Computed properties of V6TeSe (P-3)

This crystal was derived from V3Te (Pm-3n) by replacing 50% of the Te by Se in an ordered pattern, then rearranging the Se and Te atoms into a pattern of space group P-3.

How was it computed?
Structure relaxed by r2SCAN in the program VASP. Relaxed separately: PBEsol (VASP) and the machine-learned potential MACE-MPA-0.

Computing times, on virtual CPUs of a shared Intel Xeon server
Method | k-points | One run
r2SCAN (VASP) | 5×5×4 | not given
r2SCAN (GPAW) | 5×5×4 | 36 min on 8 CPUs
PBEsol (VASP) | 5×5×4 | not given
MS0 (VASP) | 5×5×4 | not given
MACE-MPA-0 | n/a | under 1 s on 1 CPU
PBEsol+DMFT (w2dynamics) | 6×6×4 | not given
One run is the wall time to compute the 24-atom cell from scratch, at fixed geometry with those k-points, plus any analysis of its bands, orbitals and charges, which differs between methods. DMFT's k-points and times are for primitive cells, which can have fewer atoms, and one run covers its bands and all the iterations of its loop.

The density of states is a broadened average over interpolated bands, and can be 20% or more from the value at the Fermi level itself.

Where are the atoms?
data_V6TeSe
_symmetry_space_group_name_H-M 'P-3'
_symmetry_Int_Tables_number 147
_cell_length_a 6.786
_cell_length_b 6.786
_cell_length_c 8.308
_cell_angle_alpha 90
_cell_angle_beta 90
_cell_angle_gamma 120
loop_
_atom_site_label
_atom_site_fract_x
_atom_site_fract_y
_atom_site_fract_z
V1 0.4106 0.3325 0.0794
V2 0.0056 0.2525 0.2424
V3 0.4233 0.0886 0.5886
Se1 0.3333 0.6667 0.1615
Te1 0 0 0.5
Te2 0.6667 0.3333 0.3299
Se2 0 0 0

What does the calculation predict?
Property | Method and value
Formation energy (eV/atom) | r2SCAN gives −0.229, PBEsol gives −0.267, MACE-MPA-0 gives −0.112
Volume per atom (Å³) | r2SCAN gives 13.80, PBEsol gives 13.49, MACE-MPA-0 gives 13.87
Bulk modulus (GPa) | MACE-MPA-0 gives 136
Density of states within 0.4 eV of E_F (states/eV per atom) | r2SCAN gives 0.60, PBEsol gives 0.64

It has no band gap in r2SCAN, and the states at the Fermi level are mainly V d. Dynamical mean-field theory (PBEsol+DMFT in w2dynamics; U = 4.9 eV and J = 0.64 eV on V d; a static U of 3 eV on Se p and 2 eV on Te p) describes the paramagnet at 600 K. Such results depend on U and J, and some true Mott insulators stay metals. The paramagnet is a Fermi liquid. It has a mass enhancement of 1.3 and no large unscreened d moment.

What is known of its stability?
At 0 K, MACE-MPA-0 finds no imaginary vibration at the zone centre.